Relaxed structures from a DFT study of interstitial Co in Ga2O3 (C2/m)

They can include metastable forms and reference structures, such as a clean host or a free molecule. Learned potentials proposed many of the starting structures, and made any amorphous part.

A periodic cell (CoGa32O48, charge +5, atomic moments summing to 1.8 μB), relaxed in r2SCAN:
81
Lattice="7.5168 1.5199 -5.6385 -6.1282 7.5993 -0.0024 4.7396 7.5993 5.6432" pbc="T T T"
O 3.42 6.095 -5.262
Ga 5.361 3.069 -4.666
Ga 5.312 6.075 -4.565
O 7.263 3.062 -4.358
O 1.101 7.561 -4.306
Ga 8.167 4.619 -3.973
Ga 2.051 6.031 -3.994
Ga 2.014 9.105 -3.953
O 5.092 1.508 -3.552
O 5.026 4.52 -3.408
O 4.981 7.597 -3.414
O 2.568 6.029 -2.227
O 8.622 7.642 -2.227
O 2.615 9.107 -2.224
O 2.542 12.167 -2.222
O 2.72 2.866 -2.149
Ga -1.984 9.101 -2.092
Ga 5.484 7.543 -1.66
Ga 5.498 10.654 -1.684
Ga 5.455 4.459 -1.623
Ga -0.666 6.154 -1.62
O 0.319 4.569 -1.43
O 6.422 6.007 -1.32
O 0.282 7.75 -1.269
O 6.386 9.101 -1.283
O 0.279 10.465 -1.272
O 6.407 12.2 -1.327
Ga 8.331 6.089 -1.067
Ga 2.254 7.558 -1.131
Ga 2.259 10.658 -1.111
Ga 2.219 4.565 -1.008
Ga 8.283 9.093 -0.961
Ga 1.832 1.522 -0.833
O 4.113 7.598 -0.351
O 10.197 9.108 -0.392
O 4.116 10.617 -0.352
O 4.089 13.67 -0.373
O 4.09 4.527 -0.335
O -2.041 6.113 -0.345
O -1.85 9.121 -0.256
Co 0.007 9.117 -0.012
O 1.865 9.118 0.243
O 2.04 6.101 0.329
O 2.035 12.136 0.345
O 2.016 3.038 0.35
O -4.12 7.625 0.353
O 8.181 7.565 0.366
O 8.182 10.651 0.412
Ga 4.259 9.117 0.842
Ga 3.902 6.071 1.005
Ga 3.881 12.18 1.025
Ga 3.962 15.152 0.975
Ga -2.252 7.584 1.111
Ga -2.239 10.677 1.118
O -0.292 4.634 1.324
O -0.263 7.781 1.272
O -0.257 10.479 1.273
O 5.797 6.068 1.431
O 5.95 9.077 1.491
O 5.775 12.084 1.454
Ga 0.68 6.18 1.624
Ga 0.666 12.093 1.624
Ga 6.893 7.509 1.685
Ga 6.877 10.645 1.699
O 3.379 7.774 2.145
Ga 1.929 9.148 2.079
O 3.562 4.602 2.221
O -2.605 9.136 2.217
O 3.378 10.49 2.165
O 3.583 13.688 2.241
O 1.147 12.156 3.409
O 1.333 15.352 3.476
O 1.042 9.135 3.576
Ga 3.965 7.592 3.935
Ga 3.95 10.733 3.955
Ga -2.063 12.208 3.99
O 4.892 9.162 4.141
O -1.053 13.759 4.189
Ga 0.844 13.663 4.622
Ga 0.768 10.692 4.677
O 2.677 10.683 5.288

A periodic cell (CoGa32O48, charge +4, atomic moments summing to 1 μB), relaxed in r2SCAN:
81
Lattice="7.5168 1.5199 -5.6385 -6.1282 7.5993 -0.0024 4.7396 7.5993 5.6432" pbc="T T T"
O 3.412 6.07 -5.277
Ga 5.34 3.055 -4.726
Ga 5.298 6.055 -4.572
O 7.204 3.025 -4.298
O 1.075 7.558 -4.282
Ga 8.139 4.575 -3.985
Ga 2.045 6.024 -3.997
Ga 2.025 9.094 -3.968
O 4.877 1.487 -3.707
O 4.967 4.497 -3.441
O 4.948 7.568 -3.401
O 2.526 6.07 -2.215
O 8.589 7.616 -2.246
O 2.544 9.095 -2.202
O 2.489 12.118 -2.219
O 2.811 2.936 -2.118
Ga -1.432 9.06 -1.979
Ga 5.476 7.518 -1.659
Ga 5.49 10.646 -1.686
Ga 5.376 4.456 -1.65
Ga -0.726 6.114 -1.642
O 0.327 4.589 -1.427
O 6.408 12.191 -1.377
O 6.39 5.967 -1.342
O 0.096 7.806 -1.31
O 6.358 9.085 -1.252
O 0.094 10.381 -1.316
Ga 8.302 6.055 -1.092
Ga 2.197 7.578 -1.106
Ga 2.205 10.621 -1.098
Ga 2.218 4.571 -1.019
Ga 8.278 9.078 -1.009
Ga 2.059 1.52 -0.933
O 10.212 9.097 -0.463
O 4.086 13.626 -0.389
O 4.067 4.58 -0.309
O -2.044 6.061 -0.319
O 4.108 7.613 -0.343
O 4.113 10.593 -0.345
O -1.941 9.121 -0.191
Co -0.073 9.123 0.144
O 2.01 6.155 0.332
O 8.178 7.509 0.303
O 1.783 9.112 0.284
O 8.172 10.66 0.321
O 2.02 12.064 0.34
O 1.998 3.042 0.358
O -4.125 7.614 0.354
Ga 4.409 9.112 0.827
Ga 3.953 15.124 0.927
Ga 3.925 6.093 1.014
Ga 3.909 12.143 1.021
Ga -2.312 7.566 1.149
Ga -2.317 10.69 1.159
O -0.311 4.597 1.332
O -0.336 7.738 1.291
O -0.34 10.522 1.283
O 5.818 12.048 1.448
O 5.834 6.1 1.451
Ga 0.647 6.147 1.618
O 6.057 9.078 1.556
Ga 0.657 12.1 1.628
Ga 7.01 7.505 1.737
Ga 7.004 10.653 1.747
Ga 2.092 9.122 2.107
O 3.536 4.64 2.231
O 3.489 7.777 2.159
O -2.654 9.129 2.243
O 3.48 10.464 2.183
O 3.577 13.654 2.206
O 1.167 12.136 3.398
O 1.013 9.109 3.482
O 1.449 15.299 3.51
Ga 4.069 7.604 3.963
Ga 4.047 10.698 3.988
Ga -2.061 12.203 3.988
O 5.015 9.152 4.213
O -1.028 13.727 4.21
Ga 0.772 10.668 4.623
Ga 0.866 13.651 4.611
O 2.698 10.65 5.245

A periodic cell (CoGa32O48, charge +3, atomic moments summing to 3.8 μB), relaxed in r2SCAN:
81
Lattice="7.5168 1.5199 -5.6385 -6.1282 7.5993 -0.0024 4.7396 7.5993 5.6432" pbc="T T T"
O 3.448 5.995 -5.263
Ga 5.754 3.044 -4.759
Ga 5.33 6.066 -4.58
O 1.117 7.625 -4.17
O 7.456 3.016 -4.13
Ga 2.08 6.042 -3.956
Ga 8.39 4.584 -3.879
Ga 2.264 9.046 -3.883
Co 3.486 3.031 -3.475
O 4.946 1.68 -3.43
O 4.944 4.4 -3.421
O 4.999 7.58 -3.406
O 2.61 6.061 -2.186
O 8.707 7.586 -2.185
O 2.538 3.039 -2.07
O 2.755 9.142 -2.118
O 2.735 12.138 -2.111
Ga 5.145 10.603 -1.924
Ga 5.499 4.582 -1.611
Ga -0.654 6.109 -1.63
Ga 5.438 7.617 -1.612
Ga -0.611 9.127 -1.629
Ga 5.425 13.605 -1.618
O 6.476 6.1 -1.377
O 0.371 7.619 -1.363
O 0.359 10.655 -1.357
O 0.323 4.584 -1.346
O 6.347 9.244 -1.295
O 6.344 11.981 -1.285
Ga 8.386 9.091 -1.091
Ga 8.374 6.085 -0.995
Ga 2.281 7.587 -1.013
Ga 2.22 10.639 -0.957
Ga 2.191 1.451 -0.95
Ga 2.194 4.625 -0.947
O 4.134 4.564 -0.351
O -1.997 9.104 -0.405
O -2.004 6.034 -0.344
O 4.124 7.575 -0.284
O 10.285 9.139 -0.313
O 4.226 10.639 -0.28
O 4.107 13.713 -0.288
O -4.048 7.516 0.342
O 8.08 10.639 0.32
O 2.076 3.065 0.353
O 2.056 6.077 0.407
O 8.181 7.678 0.367
O 2.069 9.128 0.385
Ga 6.165 10.661 0.37
O 2.056 12.16 0.39
Ga -2.144 7.534 0.974
Ga -2.147 10.655 0.966
Ga 3.956 6.061 1.104
Ga 3.955 15.219 1.053
Ga 3.883 9.064 1.164
Ga 3.863 12.235 1.175
O -0.282 4.483 1.449
O 5.862 6.102 1.391
O -0.282 7.585 1.415
O 5.81 9.179 1.438
O -0.279 10.619 1.407
O 5.787 12.14 1.433
Ga 0.687 6.043 1.683
Ga 6.826 7.653 1.673
Ga 0.721 9.103 1.679
Ga 0.688 12.165 1.674
O -2.672 9.092 2
O 3.614 4.508 2.234
O 3.518 10.648 2.238
O 3.559 7.556 2.275
O 3.533 13.769 2.266
O 1.179 12.137 3.445
O 1.156 15.208 3.449
O 1.211 9.103 3.456
Ga 4.124 7.539 4.007
Ga 4.135 10.647 3.956
O -1.074 13.595 4.318
O 5.039 9.099 4.364
Ga 0.888 10.641 4.554
Ga 0.836 13.654 4.585
O 2.778 10.606 5.308

A periodic cell (CoGa32O48, charge +2, atomic moments summing to 2.9 μB), relaxed in r2SCAN:
81
Lattice="7.5168 1.5199 -5.6385 -6.1282 7.5993 -0.0024 4.7396 7.5993 5.6432" pbc="T T T"
O 3.426 6.107 -5.22
Ga 5.28 3.054 -4.584
Ga 5.385 6.032 -4.626
O 7.175 3.079 -4.271
O 1.021 7.567 -4.303
Ga 1.943 6.001 -4.09
Ga 1.945 9.129 -4.098
Ga 8.254 4.541 -3.961
O 4.899 1.516 -3.464
O 4.94 4.591 -3.417
O 5.263 7.599 -3.327
Co 3.596 7.563 -2.589
O 2.436 6.101 -2.256
O 2.441 9.031 -2.261
O 2.564 3.023 -2.207
O 8.684 7.583 -2.17
O 2.618 12.093 -2.203
Ga 5.437 4.519 -1.655
Ga -0.791 6.01 -1.688
Ga -0.781 9.119 -1.699
Ga 5.433 10.663 -1.65
O 0.285 4.541 -1.398
O 0.158 7.565 -1.417
Ga 5.777 7.593 -1.409
O 0.294 10.587 -1.399
O 6.44 12.175 -1.368
O 6.52 5.97 -1.322
O 6.525 9.21 -1.335
Ga 2.198 1.509 -1.031
Ga 2.182 4.513 -1.037
Ga 8.412 6.018 -1.039
Ga 8.411 9.145 -1.028
Ga 2.19 10.619 -1.035
Ga 1.895 7.573 -0.8
O 4.115 7.572 -0.464
O 4.074 4.57 -0.377
O 10.242 9.109 -0.35
O 4.076 10.563 -0.376
O -2.042 6.057 -0.299
O -2.051 9.121 -0.341
O 4.11 13.64 -0.349
O 2.041 3.015 0.349
O 8.145 7.576 0.348
O 2.015 6.05 0.358
O -4.084 7.551 0.419
O 2.017 9.101 0.353
O 8.177 10.663 0.363
O 2.04 12.1 0.357
Ga 3.941 6.045 1.032
Ga -2.126 7.628 1.007
Ga 3.941 9.1 1.037
Ga 3.868 15.172 1.043
Ga -2.207 10.627 1.053
Ga 3.886 12.099 1.054
O -0.225 7.609 1.329
O 5.781 12.058 1.349
O -0.251 4.531 1.371
O 5.842 6.076 1.369
O 5.847 9.057 1.359
O -0.3 10.649 1.378
Ga 0.693 6.06 1.712
Ga 6.871 7.566 1.724
Ga 0.702 9.149 1.713
Ga 6.84 10.581 1.662
Ga 0.713 12.158 1.679
O 3.541 4.549 2.194
O 3.554 7.57 2.152
O -2.535 9.085 2.212
O 3.551 10.584 2.207
O 3.509 13.635 2.184
O 1.242 9.137 3.449
O 1.19 12.167 3.459
O 1.22 15.182 3.486
Ga 4.022 7.581 3.935
Ga 4.042 10.601 3.978
Ga -2.089 12.159 3.957
O 5.041 9.08 4.268
O -1.093 13.677 4.259
Ga 0.828 10.643 4.601
Ga 0.804 13.665 4.628
O 2.708 10.644 5.294

A periodic cell (CoGa32O48, atomic moments summing to 1 μB), relaxed in r2SCAN:
81
Lattice="7.5168 1.5199 -5.6385 -6.1282 7.5993 -0.0024 4.7396 7.5993 5.6432" pbc="T T T"
O 3.441 6.082 -5.273
Ga 5.31 3.014 -4.609
Ga 5.302 6.089 -4.592
O 7.198 3.001 -4.272
O 1.095 7.591 -4.262
Ga 2.088 6.07 -3.987
Ga 2.115 9.107 -3.983
O 4.949 1.504 -3.452
O 4.98 4.551 -3.459
O 4.934 7.581 -3.429
O 4.747 10.362 -3.303
O 2.602 3.033 -2.245
O 2.571 6.063 -2.217
O 8.633 7.615 -2.186
O 2.46 9.113 -2.187
O 2.414 12.155 -2.213
Ga 5.464 4.601 -1.711
Ga -0.74 6.059 -1.673
Ga 5.435 7.657 -1.671
Ga -0.66 9.082 -1.716
Ga 5.436 10.705 -1.6
Ga 5.443 13.629 -1.601
O 0.269 4.548 -1.433
O 6.409 6.122 -1.352
O 0.284 7.558 -1.37
O 6.429 9.167 -1.337
O 0.235 10.639 -1.312
O 6.545 12.164 -1.301
Ga 2.169 1.515 -1.086
Ga 2.17 4.548 -1.084
Ga 2.194 7.58 -1.057
Ga 8.313 6.103 -1.021
Ga 8.328 9.123 -1.024
Ga 2.166 10.625 -1.016
O 4.114 4.605 -0.394
O 4.092 7.612 -0.368
O -2.009 9.075 -0.395
O 10.221 9.088 -0.354
O -2.04 6.087 -0.342
O 4.062 10.642 -0.32
O 4.073 13.684 -0.318
O 1.901 3.031 0.181
O 2.016 6.082 0.317
O -4.104 7.596 0.321
O 2.033 9.102 0.344
O 2.026 12.176 0.346
O 8.146 7.601 0.368
O 8.19 10.629 0.364
Ga -1.898 10.639 0.693
Ga 3.907 6.124 1.022
Ga -2.213 7.565 1.036
Ga 3.921 9.134 1.035
Ga 3.923 15.188 1.04
Ga 3.909 12.158 1.052
O -0.317 4.603 1.354
O 5.811 6.064 1.409
O -0.303 7.624 1.408
O 5.822 9.125 1.378
O -0.168 10.64 1.419
O 5.82 12.152 1.375
Ga 0.604 3.043 1.549
Ga 6.836 10.638 1.642
Ga 0.719 6.096 1.666
Ga 6.809 7.599 1.665
Ga 0.779 9.088 1.705
Ga 0.766 12.198 1.704
O 3.534 7.629 2.181
O 3.514 10.641 2.199
O 3.531 13.679 2.202
O 3.371 4.841 2.33
Co -3.237 10.648 2.419
O 1.179 15.193 3.427
O 1.251 9.108 3.464
O 1.248 12.182 3.462
Ga 4.01 7.547 3.951
Ga 4.032 10.611 3.954
O 5.005 9.077 4.213
O -1.085 13.654 4.276
Ga 0.891 10.642 4.605
Ga 0.807 13.683 4.606
O 2.738 10.634 5.301

A periodic cell (CoGa32O48, atomic moments summing to 1 μB), relaxed in r2SCAN:
81
Lattice="7.5168 1.5199 -5.6385 -6.1282 7.5993 -0.0024 4.7396 7.5993 5.6432" pbc="T T T"
O 3.411 6.074 -5.313
Ga 5.291 3.042 -4.596
Ga 5.29 6.042 -4.596
O 7.189 3.073 -4.294
O 1.067 7.564 -4.295
Ga 2 9.121 -4.101
Ga 8.233 4.563 -3.983
Ga 2.102 6.067 -3.989
O 4.966 1.505 -3.463
O 4.918 4.54 -3.435
O 4.785 7.411 -3.351
Co 4.193 9.306 -3.145
O 2.567 3.021 -2.224
O 2.477 6.065 -2.197
O 8.752 7.579 -2.194
O 2.403 9.069 -2.206
O 2.504 12.151 -2.197
Ga 5.433 4.6 -1.68
Ga -0.686 6.041 -1.711
Ga -0.685 9.136 -1.711
Ga 5.414 7.648 -1.623
Ga 5.466 10.604 -1.556
O 0.275 4.522 -1.372
O 6.42 6.115 -1.358
O 0.271 10.661 -1.373
O 0.232 7.584 -1.333
O 6.529 9.103 -1.322
O 6.436 12.152 -1.333
Ga 2.175 1.504 -1.095
Ga 2.185 4.537 -1.067
Ga 8.322 6.074 -1.039
Ga 2.152 7.564 -1.012
Ga 8.395 9.109 -1.044
Ga 2.169 10.645 -1.02
O 4.085 4.573 -0.381
O -2.029 6.033 -0.387
O -2.03 9.147 -0.394
O 10.242 9.112 -0.35
O 4.084 13.647 -0.366
O 4.056 7.598 -0.326
O 4.061 10.645 -0.304
O -4.21 7.577 0.168
O 2.018 3.04 0.314
O 2.019 6.06 0.343
O 8.183 7.584 0.351
O 2.007 9.123 0.352
O 8.168 10.632 0.362
O 2.012 12.161 0.354
Ga -2.011 7.572 0.745
Ga 3.913 6.1 1.036
Ga -2.203 10.707 0.987
Ga 3.911 12.147 1.042
Ga 3.915 15.172 1.026
Ga 3.892 9.121 1.062
O -0.315 4.566 1.399
O 5.819 6.086 1.367
O -0.237 7.589 1.398
O 5.811 9.115 1.363
O -0.305 10.642 1.373
O 5.822 12.149 1.387
Ga 6.828 7.601 1.628
Ga 0.739 6.05 1.69
Ga 0.716 9.143 1.689
Ga 6.819 10.63 1.652
Ga 0.687 12.166 1.658
O 3.539 4.599 2.173
O 3.514 7.604 2.2
O 3.522 10.639 2.21
O 3.549 13.662 2.186
O -2.633 9.449 2.324
O 1.21 9.13 3.447
O 1.178 12.149 3.424
O 1.206 15.187 3.382
Ga -2.124 12.11 3.94
Ga 4.031 7.571 3.954
Ga 4.002 10.615 3.973
O 5.011 9.105 4.214
O -1.125 13.637 4.204
Ga 0.775 13.665 4.541
Ga 0.81 10.639 4.602
O 2.69 10.634 5.293

A periodic cell (CoGa32O48, charge +3, atomic moments summing to 3.8 μB), relaxed in r2SCAN:
81
Lattice="7.5168 1.5199 -5.6385 -6.1282 7.5993 -0.0024 4.7396 7.5993 5.6432" pbc="T T T"
O 3.399 6.051 -5.278
Ga 5.339 5.988 -4.679
Ga 5.248 3.022 -4.617
O 7.16 2.993 -4.266
O 1.044 7.556 -4.279
Ga 8.184 4.506 -4
Ga 2.029 6.029 -4.024
Ga 2.014 9.084 -3.999
O 4.994 7.58 -3.558
O 4.777 1.466 -3.514
O 4.923 4.551 -3.443
O 2.609 12.041 -2.255
O 2.536 3.031 -2.223
O 2.582 6.205 -2.211
Co 4.039 7.554 -2.159
O 8.754 7.564 -2.226
O 2.586 8.926 -2.198
Ga -0.857 6.025 -1.754
Ga -0.861 9.163 -1.752
Ga 5.45 4.565 -1.672
Ga 5.449 10.556 -1.663
O 0.077 7.595 -1.502
O 0.288 10.584 -1.463
O 0.293 4.604 -1.443
O 6.483 6.068 -1.421
O 6.471 9.036 -1.425
O 6.411 12.109 -1.38
Ga 8.41 5.975 -1.163
Ga 8.393 9.152 -1.152
Ga 2.165 1.56 -0.963
Ga 2.196 4.543 -1.05
Ga 2.191 10.592 -1.041
Ga 1.775 7.573 -0.865
O 4.081 4.618 -0.369
Ga 6.109 7.552 -0.364
O 10.205 9.083 -0.375
O 4.092 10.535 -0.356
O 4.091 13.649 -0.383
O -2.058 6.028 -0.343
O 4.193 7.574 -0.31
O -2.063 9.177 -0.336
O 1.976 6.088 0.342
O 8.047 7.571 0.293
O 1.988 9.076 0.329
O 8.148 10.638 0.299
O 2.039 12.099 0.298
O 2.018 3.059 0.353
O -4.115 7.591 0.414
Ga -2.174 7.644 0.959
Ga 3.901 12.126 1.009
Ga 3.923 15.168 0.962
Ga 3.867 6.052 1.095
Ga 3.886 9.12 1.1
Ga -2.207 10.638 1.062
O 5.927 6.228 1.295
O -0.28 7.6 1.287
O 5.927 8.968 1.304
O -0.299 10.701 1.33
O -0.307 4.512 1.355
O 5.796 12.109 1.388
Ga 0.634 9.161 1.649
Ga 6.836 10.594 1.628
Ga 0.722 12.209 1.63
Ga 0.62 6.05 1.695
Ga 7.124 7.607 1.935
O 3.412 13.672 2.119
O 3.575 4.556 2.203
O 3.546 7.589 2.193
O -2.528 9.087 2.199
O 3.566 10.624 2.196
O 1.201 9.141 3.378
O 1.142 12.188 3.421
O 1.298 15.201 3.648
Ga 4.04 7.585 3.971
Ga 4.063 10.641 3.968
Ga -2.057 12.126 3.97
O 5.04 9.106 4.236
O -1.089 13.67 4.241
Ga 0.8 10.635 4.552
Ga 0.778 13.641 4.689
O 2.699 10.615 5.249

A periodic cell (CoGa32O48, atomic moments summing to 1 μB), relaxed in r2SCAN:
81
Lattice="7.5168 1.5199 -5.6385 -6.1282 7.5993 -0.0024 4.7396 7.5993 5.6432" pbc="T T T"
Ga 5.352 6.056 -4.667
Ga 5.317 3.03 -4.592
O 1.023 7.607 -4.344
O 7.225 2.991 -4.248
Ga 2.033 6.078 -4.128
Ga 8.215 4.511 -3.953
Ga 2.106 9.056 -3.982
O 5.18 7.636 -3.455
O 4.908 1.527 -3.432
O 4.956 4.574 -3.447
Co 3.591 7.006 -2.66
O 2.557 3.02 -2.181
O 2.19 5.953 -2.195
O 8.68 7.597 -2.182
O 2.56 9.118 -2.189
O 2.609 12.137 -2.202
Ga 5.399 4.586 -1.661
Ga -0.651 6.059 -1.68
Ga -0.723 9.153 -1.675
Ga 5.408 10.626 -1.663
Ga 5.538 7.584 -1.53
O 0.252 7.632 -1.363
O 0.287 10.663 -1.385
O 6.428 12.141 -1.412
O 0.248 4.5 -1.312
O 6.486 6.037 -1.318
O 6.453 9.142 -1.334
Ga 2.201 1.492 -1.041
Ga 2.15 4.493 -0.974
Ga 8.379 6.056 -1.046
Ga 8.351 9.127 -1.027
Ga 2.201 10.641 -1.037
Ga 2.104 7.627 -0.9
O -2.007 6.069 -0.38
O -2.04 9.133 -0.356
O 4.1 13.666 -0.357
O 4.063 4.57 -0.348
O 10.209 9.112 -0.342
O 4.091 10.613 -0.347
O 4.131 7.61 -0.228
O 8.184 13.639 0.247
O -4.07 7.575 0.344
O 2.03 3.01 0.375
O 2.015 6.077 0.391
O 8.156 7.584 0.365
O 2.026 9.134 0.379
O 8.17 10.639 0.361
O 2.052 12.141 0.352
Ga -2.167 7.624 0.99
Ga 3.92 12.135 1.044
Ga 3.911 6.084 1.084
Ga 3.938 9.112 1.086
Ga -2.21 10.636 1.053
Ga 3.88 15.196 1.062
O 5.824 12.122 1.305
O -0.279 4.518 1.392
O 5.827 6.076 1.397
O -0.267 7.608 1.351
O 5.848 9.12 1.417
O -0.303 10.646 1.361
Ga 0.707 12.159 1.641
Ga 0.669 6.063 1.696
Ga 6.831 7.593 1.682
Ga 0.69 9.132 1.681
Ga 6.855 10.641 1.683
O 3.544 4.554 2.207
O -2.549 9.105 2.196
O 3.563 10.623 2.211
O 3.58 13.656 2.203
O 3.54 7.594 2.254
O 1.192 9.112 3.436
O 1.217 12.138 3.394
O 1.205 15.183 3.439
Ga 4.041 7.564 4.013
Ga 4.028 10.589 3.978
Ga -2.088 12.141 3.968
O -1.07 13.649 4.249
O 5.04 9.083 4.283
Ga 0.824 10.624 4.566
Ga 0.85 13.651 4.561
O 2.713 10.596 5.288

A periodic cell (CoGa64O96, charge +3, atomic moments summing to 3.9 μB), relaxed in r2SCAN:
161
Lattice="0 -12.1589 0 10.8679 0 5.6456 -2.7772 -6.0795 11.2817" pbc="T T T"
O -0.313 -10.646 1.35
O -0.297 -7.604 1.347
O -0.296 -1.527 1.347
O -0.299 -4.567 1.366
Ga 0.712 -6.086 1.634
Ga 0.71 -3.047 1.634
Ga 0.675 -12.161 1.676
Ga 0.672 -9.13 1.677
O 3.524 -10.642 2.207
O 3.525 -7.551 2.229
O 3.571 -4.563 2.186
O 3.537 -1.567 2.228
O 1.185 -12.157 3.433
O 1.183 -9.135 3.434
O 1.147 -6.089 3.414
O 1.146 -3.043 3.414
Ga 4.076 -4.561 3.942
Ga 4.037 -10.642 3.977
Ga 4.052 -7.587 3.985
Ga 4.055 -1.536 3.985
O 5.023 -12.166 4.267
O 5.025 -9.116 4.251
O 5.062 -6.08 4.271
O 5.062 -3.044 4.272
Ga 0.828 -13.673 4.573
Ga 6.905 -12.186 4.646
Ga 0.822 -10.647 4.605
Ga 6.902 -9.097 4.646
Ga 0.827 -7.618 4.574
Ga 6.967 -6.081 4.569
Ga 0.833 -4.566 4.564
Ga 6.967 -3.042 4.57
O 2.73 -4.565 5.23
O 2.719 -13.673 5.282
O 8.832 -12.155 5.271
O 2.704 -10.644 5.296
O 8.832 -9.133 5.274
O 2.719 -7.617 5.281
O 8.843 -6.096 5.266
O 8.844 -3.028 5.264
O 0.679 -6.115 5.945
O 0.679 -3.017 5.944
O 0.645 -12.175 6
O 6.764 -10.644 6.009
O 0.645 -9.118 5.999
O 6.778 -7.597 5.987
O 6.798 -4.564 5.977
O 6.778 -1.531 5.988
Ga 2.577 -6.11 6.587
Ga 8.677 -4.566 6.648
Ga 2.576 -3.025 6.589
Ga 2.529 -12.162 6.701
Ga 8.644 -10.644 6.696
Ga 2.529 -9.131 6.7
Ga 8.667 -7.604 6.675
Ga 8.669 -1.528 6.673
O 4.439 -12.175 7.028
O -1.707 -10.642 7.002
O 4.441 -9.122 7.016
O -1.687 -13.734 7.054
O -1.687 -7.554 7.055
O 4.449 -6.072 7.055
O -1.463 -4.564 7.127
O 4.448 -3.065 7.057
Ga -0.52 -15.149 7.347
Ga 5.438 -13.689 7.288
Ga -0.707 -12.164 7.288
Ga 5.423 -10.648 7.308
Ga -0.705 -9.121 7.289
Ga 5.437 -7.608 7.288
Ga -0.521 -6.139 7.347
Ga 5.483 -4.568 7.288
O 2.064 -4.569 7.669
O 2.195 -13.727 7.85
O 8.292 -12.175 7.834
O 8.292 -9.116 7.836
O 2.196 -7.569 7.848
O 8.292 -6.079 7.819
O 8.294 -3.053 7.819
O 2.189 -10.647 7.858
O -0.098 -15.209 9.129
O 5.904 -13.693 9.073
O -0.196 -12.165 9.052
O 5.916 -10.649 9.077
O -0.195 -9.121 9.053
O 5.906 -7.604 9.072
O -0.097 -6.076 9.128
O 5.93 -4.569 9.092
Ga 2.446 -4.578 9.384
Ga 8.846 -6.109 9.549
Ga 8.851 -3.024 9.548
Ga 2.641 -13.713 9.631
Ga 8.774 -12.156 9.602
Ga 2.675 -10.652 9.623
Ga 8.774 -9.138 9.604
Ga 2.641 -7.59 9.63
O 9.78 -13.661 9.914
O 3.653 -12.198 9.924
O 9.775 -10.647 9.905
O 3.654 -9.104 9.915
O 9.779 -7.631 9.913
O 3.582 -15.33 9.982
O 3.585 -5.976 9.973
O 9.752 -4.568 9.98
Ga 5.585 -15.192 10.185
Ga -0.541 -13.658 10.235
Ga 5.554 -12.16 10.228
Ga -0.553 -10.642 10.21
Ga 5.554 -9.136 10.226
Ga -0.541 -7.628 10.236
Ga 5.578 -6.106 10.183
Ga -0.567 -16.722 10.278
O 7.502 -15.219 10.912
O 7.437 -12.186 10.919
O 1.332 -10.643 10.916
O 7.436 -9.107 10.92
O 7.501 -6.075 10.914
O 1.385 -16.725 10.954
O 1.322 -13.678 10.953
O 1.322 -7.606 10.952
O -0.762 -15.208 11.638
O 5.403 -13.765 11.64
O -0.735 -12.158 11.61
O 5.392 -10.644 11.631
O -0.734 -9.126 11.613
O 5.401 -7.523 11.638
O -0.759 -6.077 11.638
O 5.322 -4.563 11.638
Co 3.376 -16.708 11.712
Ga 7.752 -4.566 12.056
Ga 7.294 -13.661 12.293
Ga 1.158 -12.145 12.31
Ga 7.262 -10.642 12.325
Ga 1.157 -9.139 12.315
Ga 7.293 -7.625 12.29
Ga 1.04 -15.145 12.408
Ga 1.05 -6.135 12.4
O 2.991 -15.194 12.642
O 3.001 -6.074 12.637
O 3.067 -12.165 12.665
O 3.068 -9.112 12.655
Ga 4.043 -13.695 12.943
Ga 4.058 -10.637 12.94
Ga 4.04 -7.581 12.94
Ga 5.578 -16.722 13.472
O 6.91 -15.354 13.5
O 6.911 -12.191 13.472
O 6.91 -9.093 13.472
O 6.908 -5.933 13.5
O 4.546 -13.716 14.703
O 4.561 -10.64 14.702
O 4.536 -7.566 14.703
O 4.429 -16.721 14.789
Ga 7.401 -12.159 15.246
Ga 7.401 -9.127 15.244
Ga 7.451 -15.188 15.336
Ga 7.454 -6.095 15.336
O 8.429 -16.721 15.539
O 8.424 -13.675 15.507
O 8.398 -10.643 15.521
O 8.424 -7.611 15.507
